Crystal record: PbNbCSn (P3m1)

This crystal was derived from GeSiCSn (P3m1; itself made from SiC by substitution) by replacing Ge by Pb, then replacing Si by Ti, then replacing Ti by Nb.

PBE: plane-wave DFT (GPAW), gave the structure
PET-OMat-S: machine-learned potential, relaxed for itself
PBEsol: plane-wave DFT (VASP), relaxed for itself

Computing times, on virtual CPUs of a shared server
Method | k-points | One run
PBE (GPAW) | 12×12×4 | 79 s on 2 CPUs
PBEsol (VASP) | 12×12×4 | not given
PET-OMat-S | n/a | under 1 s on 1 CPU
One run is the wall time to compute the 4-atom cell from scratch, at fixed geometry with those k-points, plus any analysis of its bands, orbitals and charges, which differs between methods.

A machine-learned potential finds that this structure, once disturbed, distorts and gains at least 69 meV per atom. The density of states is a broadened average over interpolated bands, and can be 20% or more from the value at the Fermi level itself. In a related crystal, the mean Fermi velocity still moved on a denser k-mesh. The formation energy's elemental references include diamond-cubic C. The Fermi velocity is from interpolated bands, which at times puts it 10 to 20% too low.

{"space_group": "P3m1 (No. 156)", "abc_angstrom": [3.407, 3.407, 8.82], "angles": [90, 90, 120], "sites": [["C", "1b", 0.3333, 0.6667, 0.8433], ["Nb", "1b", 0.3333, 0.6667, 0.6224], ["Pb", "1c", 0.6667, 0.3333, 0.3331], ["Sn", "1c", 0.6667, 0.3333, 0.9512]]}

Formation energy (eV/atom): PBE gives 0.653, PET-OMat-S gives 0.660, PBEsol gives 0.688
Volume per atom (Å³): PBE gives 22.17, PET-OMat-S gives 21.71, PBEsol gives 20.92
Bulk modulus (GPa): PET-OMat-S gives 59
Density of states at E_F (states/eV per atom): PBE gives 0.64, PBEsol gives 0.66
Mean Fermi velocity (10⁵ m/s): PBE gives 4.2, PBEsol gives 3.8

It has no band gap in PBE, and the states at the Fermi level are mainly Nb d.

At 0 K, PET-OMat-S finds it unstable, with imaginary vibration in a supercell of 64 atoms (down to 109i cm⁻¹). In PBE it is unstable against its elements.